Crystal record: EuB2Se4 (R-3)

The starting structure is that of SrB2S4 (R-3), with Sr replaced by Eu, and S replaced by Se.

Method
VASP relaxed the atoms and the lattice in PBE+U, with PBE PAW potentials (B, Se, Eu), a 520 eV cutoff, Gaussian smearing of 0.05 eV, U = 6 eV on Eu f and 3×3×3 k-points along the computed cell's own vectors. The spins are collinear and spin–orbit coupling is left out, so no moment has an orbital part. An atom's moment is the part within a sphere round it, so the atoms' moments needn't add up to the cell's. In a test, a search of spin orders like the one below ended with antiparallel spins for three in four known antiferromagnets, and with parallel ones for seven in eight ferromagnets.

Computing times, on virtual CPUs of a shared server
Method | k-points | Work | Runs | Total CPU time
PBE+U (VASP) | 3×3×3 | 1 cell of 21 atoms, relaxed | 4 | 2.8 h
A total includes any relaxation, mostly from another method's geometry, and further runs for band edges, spin states, other properties or references, whose cells and meshes can differ.

The PBE+U formation energy is against the pure elements, each relaxed by the same method. It includes the fitted corrections of Wang et al. (2021) that the Materials Project uses: −0.472 eV for each Se. In a test on known compounds, such values lay typically 0.05 eV per atom from measured enthalpies, and over 0.18 in one case of ten. It doesn't show whether the crystal is stable against other compounds.

Structure
The crystal is trigonal (R-3). Its 21-atom cell in fractional coordinates:
a, b, c = 9.325, 9.325, 9.325 Å; α, β, γ = 59.12°, 59.12°, 59.12°
B 0.3838 0.6361 0.235
B 0.6361 0.235 0.3838
B 0.235 0.3838 0.6361
B 0.765 0.6162 0.3639
B 0.6162 0.3639 0.765
B 0.3639 0.765 0.6162
Se 0.6269 0.1371 0.9585
Se 0.8629 0.0415 0.3731
Se 0.0415 0.3731 0.8629
Se 0.8225 0.3865 0.5487
Se 0.5487 0.8225 0.3865
Se 0.3865 0.5487 0.8225
Se 0.1775 0.6135 0.4513
Se 0.4513 0.1775 0.6135
Se 0.6135 0.4513 0.1775
Se 0.9585 0.6269 0.1371
Se 0.3731 0.8629 0.0415
Se 0.1371 0.9585 0.6269
Eu 0.1889 0.1889 0.1889
Eu 0.8111 0.8111 0.8111
Eu 0 0 0

Spin moments in μB, in the same order of atoms:
PBE+U: 0.00 0.00 0.00 0.00 0.00 0.00 −0.02 −0.02 −0.02 0.00 0.00 0.00 0.00 0.00 0.00 −0.02 −0.02 −0.02 6.75 6.75 6.74

Results
Property | Method and value
Net spin moment of the 21-atom cell | PBE+U gives 21.00 μB
Formation energy | PBE+U gives −0.900 eV/atom
Volume | PBE+U gives 26.76 Å³ per atom

In PBE+U the state given has parallel spins, and a gap at the computed k-points. Its spins started with sizes of 7 μB on Eu. The crystal was first relaxed from a start with parallel spins, and two other patterns of signs were then tried at that geometry. The first state is the one given. The nearest other had antiparallel spins that don't cancel, with a net moment of 7.00 μB for this cell, and lay within 1 meV per atom of Eu of it, above or below. So small a difference leaves the true order open. The relaxation kept the symmetry of the atoms and their starting spins. Any distortions of under 0.02 Å were then averaged out.